Crystal record: TiMo2N3 (P63/mmc)

This crystal was derived from TiMo2N3 (P-3m1; itself made from MoN by substitution) by rearranging the Ti and Mo atoms into a pattern of space group P63/mmc.

Method
We optimised the atoms and lattice with plane-wave PBE, keeping the symmetry. For comparison we relaxed it with the machine-learned potential PET-OMat-S and r2SCAN.

Computing times, on virtual CPUs of a shared Intel Xeon (Granite Rapids) server
Method | k-points | One run
PBE | 14×14×2 | 60 s on 1 CPU
r2SCAN | 14×14×2 | 27 s on 1 CPU
PET-OMat-S | n/a | under 1 s on 1 CPU
One run is the wall time to compute the 12-atom cell from scratch, at fixed geometry with those k-points, plus any analysis of its bands, orbitals and charges, which differs between methods.

A machine-learned potential finds that this structure, once disturbed, distorts and gains at least 6 meV per atom. The density of states is a broadened average over interpolated bands, and can be 20% or more from the value at the Fermi level itself.

Structure
The crystal is hexagonal (P63/mmc). Its primitive cell in extended XYZ format, in Å:
12
Lattice="0 1.4295 -2.4759 0 1.4295 2.4759 16.8404 0 0" pbc="T T T"
N 12.505 1.429 -0.825
N 15.364 1.429 0.825
N 1.384 1.429 -0.825
N 4.084 1.429 0.825
N 6.944 1.429 -0.825
N 9.804 1.429 0.825
Ti 11.154 0 0
Ti 2.734 0 0
Mo 5.518 0 0
Mo 13.938 0 0
Mo 16.79 0 0
Mo 8.37 0 0

Stability
At 0 K, PBE finds no imaginary vibration at the zone centre, though PET-OMat-S finds it unstable, with imaginary vibration in a supercell of 48 atoms (down to 122i cm⁻¹).

Properties
Formation energy (eV/atom): PBE gives −0.774, PET-OMat-S gives −0.835, r2SCAN gives −0.910
Volume per atom (Å³): PBE gives 9.93, PET-OMat-S gives 9.96, r2SCAN gives 9.83
Bulk modulus (GPa): PET-OMat-S gives 313
Density of states within 0.4 eV of E_F (states/eV per atom): PBE gives 0.37, r2SCAN gives 0.36
Highest phonon at Γ (cm⁻¹): PBE gives 595, PET-OMat-S gives 562

It has no band gap in PBE, and the states at the Fermi level are mainly Mo d.